Computed properties of Mn4Pt2ZnCu (C222)

Mn4Pt2ZnCu was modelled from Mn2PtCu (I-4m2) by replacing 50% of the Cu by Ag in an ordered pattern, then replacing Ag by Zn.

r2SCAN: meta-GGA DFT (our DFT code), gave the structure
HSE06: hybrid DFT (our DFT code), relaxed for itself
PBEsol: plane-wave DFT (our DFT code), relaxed for itself

Computing times, on virtual CPUs of a shared AMD EPYC server
Method | k-points | One run
r2SCAN (our DFT code) | 8×8×7 | 2 min on 2 CPUs
r2SCAN (GPAW) | 8×8×7 | not given
PBEsol (our DFT code) | 8×8×7 | 2.7 min on 1 CPU
r2SCAN (our DFT code, second run) | 8×8×7 | 2.2 min on 1 CPU
HSE06 (our DFT code) | 7×7×6 | 91 s on 12 CPUs
PBEsol+DMFT (w2dynamics) | 8×8×6 | not given
One run is the wall time to compute the 8-atom cell from scratch, at fixed geometry with those k-points, plus any analysis of its bands, orbitals and charges, which differs between methods. DMFT's k-points and times are for primitive cells, which can have fewer atoms, and one run covers its bands and all the iterations of its loop.

r2SCAN tends to overstate a metal's moments. The formation energy's elemental references include antiferromagnetic fcc Mn. HSE06 tends to make a metal's bands too wide and its moments too large, so a GGA is often nearer to measurement. The density of states is a broadened average over interpolated bands, and can be 20% or more from the value at the Fermi level itself. Bulk Mn4Pt2ZnCu was computed with one antiparallel order, which can lower its symmetry. At its relaxed geometry under PBEsol, the parallel order ends about 400 meV per magnetic atom higher, and no other order was tried. That test may not hold for r2SCAN, which finds much larger moments.

Formation energy (eV/atom): r2SCAN gives −0.497, HSE06 gives −0.533, PBEsol gives −0.221
Spin moment per atom (μB): r2SCAN gives 0.01, HSE06 gives 0.02, PBEsol gives 0.02
Volume per atom (Å³): r2SCAN gives 14.03, HSE06 gives 14.82, PBEsol gives 13.04
Density of states at E_F (states/eV per atom): r2SCAN gives 0.32, HSE06 gives 0.24, PBEsol gives 0.58

It has no band gap in r2SCAN. It has none in HSE06 either. Dynamical mean-field theory (PBEsol+DMFT in w2dynamics; U = 9.4 eV and J = 0.98 eV on Cu d; U = 6 eV and J = 0.76 eV on Mn d) describes the paramagnet at 600 K. Such results depend on U and J. The paramagnet is a bad metal, in which d electrons of Mn scatter too strongly to form quasiparticles, so it has no mass enhancement. It has unscreened d moments of up to 3.7 μB.

At 0 K, the machine-learned potential SevenNet-l3i5 finds it unstable, with imaginary vibration at the zone centre (down to 39i cm⁻¹).

The crystal is orthorhombic (C222). Its primitive cell in POSCAR format:
Mn4Pt2ZnCu
1.0
1.7193 -4.4203 0
-4.7429 0.006 0
0 0 -5.3549
Mn Zn Cu Pt
4 1 1 2
Direct
0 0 0.0099
0.5 0.5 0.4901
0 0.5 0.25
0.5 0 0.75
0 0.5 0.75
0.5 0 0.25
0.5 0.5 0.9943
0 0 0.5057